Relaxed structures: Pb2SSe

In Pb2SSe, one S atom in 8 was replaced by N or Cl. All runs used one cell of 32 atoms, in which the atoms and the lattice relaxed.

Pb2SSe (P4mm), relaxed in PBEsol:
{"group": "P4mm", "cell": {"a": 4.244, "c": 6.047}, "sites": [["Pb", "1a", 0, 0, 0.7541], ["Pb", "1b", 0.5, 0.5, 0.2688], ["S", "1b", 0.5, 0.5, 0.7379], ["Se", "1a", 0, 0, 0.2393]]}

N substituting for S in Pb2SSe (P4mm), 1 in 8, relaxed in PBEsol:
32
Lattice="8.4184 0 5.9783 -0.0001 8.5014 5.9784 -0.0002 -8.5016 5.9786" pbc="T T T"
Pb 0.225 0.135 1.487
Pb 2.105 2.101 3.837
Se 0.016 -4.261 4.483
Pb 2.105 -2.129 4.488
Se 0 0.005 4.491
Se 4.209 0.005 4.491
Se 0.016 4.24 4.472
N 2.105 -6.89 7.465
Pb 4.343 -4.108 7.466
S 6.286 -2.214 7.466
S 2.104 -2.093 7.468
Pb 0.098 0.146 7.466
Pb 4.112 0.146 7.466
S 2.104 2.108 7.47
S 6.329 2.15 7.468
Pb 0.044 4.203 7.466
Pb 4.166 4.203 7.466
S 2.104 6.317 7.467
Pb 2.104 -2.129 10.439
Se -0.001 0.005 10.441
Se 4.21 0.005 10.441
Pb 6.314 -6.376 10.452
Se 4.193 -4.261 10.45
Pb 6.314 -2.124 10.454
Pb 6.314 2.126 10.453
Se 4.193 4.24 10.461
Pb 6.314 6.377 10.455
Pb 2.104 2.101 11.091
Pb 8.284 -4.107 13.445
S 6.341 -2.214 13.446
Pb 3.985 0.135 13.444
S 6.297 2.15 13.446

Cl substituting for S in Pb2SSe (P4mm), 1 in 8, relaxed in PBEsol:
32
Lattice="8.5269 0 6.0302 -0.0003 8.5233 6.0306 -0.0003 -8.5233 6.0306" pbc="T T T"
Pb 2.116 -2.126 4.531
Se 4.241 0.005 4.529
Pb 2.117 2.136 4.683
Cl 2.117 -6.388 7.549
Pb 4.372 -4.181 7.549
Pb 8.439 -0.116 7.549
Pb 0.008 -0.013 7.549
Pb 4.275 0.021 7.55
S 2.122 2.136 7.549
Pb 0.008 4.284 7.549
Pb 4.275 4.251 7.55
S 2.085 -2.125 7.552
S 6.384 -2.128 7.55
S 6.35 2.136 7.551
S 2.085 6.396 7.552
Pb 2.117 2.136 10.415
Pb 6.38 -6.388 10.565
Se 4.241 -4.257 10.56
Se 8.508 -4.26 10.566
Pb 2.116 -2.126 10.561
Pb 6.38 -2.126 10.563
Se 4.241 0.004 10.564
Se 8.508 0.008 10.561
Pb 6.38 2.136 10.559
Se 4.241 4.267 10.564
Se 8.508 4.263 10.561
Pb 6.38 6.397 10.563
Pb 8.439 -4.136 13.58
S 6.384 -2.124 13.581
Pb 4.371 -0.071 13.58
S 6.352 2.136 13.581
Se 8.508 0.008 16.596
